Relaxed structures: VNbO4

The amount of W in VNbO4 was varied, by putting it in place of one Nb atom in cells of 36 and 24 atoms. In each cell the atoms and the lattice relaxed.

VNbO4 (I41md), spin-polarized, relaxed in r2SCAN:
{"group": "I4_1md", "cell": {"a": 6.625, "c": 6.021}, "sites": [["Nb", "4a", 0, 0, 0.2631], ["O", "8b", 0, 0.2968, 0.7429], ["O", "8b", 0, 0.3014, 0.2505], ["V", "4a", 0, 0, 0.75]]}

W substituting for Nb in VNbO4 (I41md), 16.7% W, spin-polarized, relaxed in r2SCAN:
36
Lattice="0 6.6325 0 6.6194 0 0 -3.3097 -3.3163 -9.0082" pbc="T T T"
O -1.956 3.316 -9.005
O 1.956 3.316 -9.005
W 0 3.316 -8.929
O 0 -1.983 -7.607
O 0 1.983 -7.607
O 3.31 -1.326 -7.515
V 0 0 -7.53
O 3.31 1.326 -7.515
Nb 3.31 3.316 -7.414
O -1.317 0 -6.008
O 1.317 0 -6.008
O -1.96 3.316 -6.049
V 0 3.316 -6.005
O 1.96 3.316 -6.049
Nb 3.31 0 -5.931
O 3.31 -1.347 -4.542
O 3.31 1.347 -4.542
O 0 2.002 -4.502
V 3.31 3.316 -4.507
O 0 4.631 -4.502
Nb 0 0 -4.432
O 1.344 0 -3.041
V 3.31 0 -3.007
O 5.275 0 -3.041
O 2.006 3.316 -2.986
O 4.614 3.316 -2.986
Nb 0 3.316 -2.92
V 0 0 -1.499
O 0 1.966 -1.545
O 0 4.667 -1.545
O 3.31 1.288 -1.429
Nb 3.31 3.316 -1.418
O 3.31 5.345 -1.429
V 0 3.316 -0.004
O 1.957 3.316 -0.047
O 4.662 3.316 -0.047

W substituting for Nb in VNbO4 (I41md), 16.7% W, spin-polarized, relaxed in PBEsol:
36
Lattice="0 6.6304 0 6.6197 0 0 -3.3098 -3.3152 -8.8125" pbc="T T T"
W 0 3.315 -8.731
O 0 -1.952 -7.396
O 3.31 -1.326 -7.381
V 0 0 -7.363
O 3.31 1.326 -7.381
O 0 1.952 -7.396
Nb 3.31 3.315 -7.252
O -1.319 0 -5.911
O 1.319 0 -5.911
O -1.943 3.315 -5.884
V 0 3.315 -5.897
O 1.943 3.315 -5.884
Nb 3.31 0 -5.796
O 3.31 -1.365 -4.407
O 3.31 1.365 -4.407
O 0 1.999 -4.442
V 3.31 3.315 -4.425
O 0 4.631 -4.442
Nb 0 0 -4.331
V 3.31 0 -2.957
O 2.002 3.315 -2.952
O 4.618 3.315 -2.952
O 1.357 0 -2.946
O 5.263 0 -2.946
Nb 0 3.315 -2.861
V 0 0 -1.461
O 0 1.951 -1.482
O 0 4.68 -1.482
O 3.31 1.291 -1.426
Nb 3.31 3.315 -1.395
O 3.31 5.34 -1.426
O 1.36 0 -0.019
O 5.26 0 -0.019
V 0 3.315 -0.005
O 1.945 3.315 -0.016
O 4.675 3.315 -0.016

W substituting for Nb in VNbO4 (I41md), 25% W, spin-polarized, relaxed in r2SCAN:
24
Lattice="0 0 -5.9981 0 6.6363 0 6.617 0 0" pbc="T T T"
O 1.353 0 -5.989
O 5.264 0 -5.989
W 3.308 0 -5.919
O 3.308 1.332 -4.594
O 3.308 5.304 -4.594
O 0 1.993 -4.503
V 3.308 3.318 -4.531
O 0 4.643 -4.503
Nb 0 0 -4.398
O 1.348 0 -3.031
V 3.308 0 -3.001
O 5.269 0 -3.031
O 2.004 3.318 -2.995
O 4.613 3.318 -2.995
Nb 0 3.318 -2.921
V 0 0 -1.489
O 0 1.967 -1.544
O 0 4.669 -1.544
O 3.308 1.287 -1.43
Nb 3.308 3.318 -1.431
O 3.308 5.35 -1.43
O 1.957 3.318 -0.054
O 4.66 3.318 -0.054
V 0 3.318 -0.007

W substituting for Nb in VNbO4 (I41md), 25% W, spin-polarized, relaxed in PBEsol:
24
Lattice="0 0 -5.8595 0 6.6362 0 6.619 0 0" pbc="T T T"
W 3.309 0 -5.78
O 3.309 1.367 -4.432
O 0 1.99 -4.433
V 3.309 3.318 -4.439
O 0 4.646 -4.433
O 3.309 5.269 -4.432
Nb 0 0 -4.291
V 3.309 0 -2.968
O 2 3.318 -2.965
O 4.619 3.318 -2.965
O 1.363 0 -2.926
O 5.256 0 -2.926
Nb 0 3.318 -2.853
O 0 1.951 -1.481
O 0 4.685 -1.481
V 0 0 -1.444
O 3.309 1.294 -1.431
Nb 3.309 3.318 -1.406
O 3.309 5.343 -1.431
O 1.362 0 -0.009
O 5.257 0 -0.009
V 0 3.318 -0.006
O 1.941 3.318 -0.026
O 4.678 3.318 -0.026
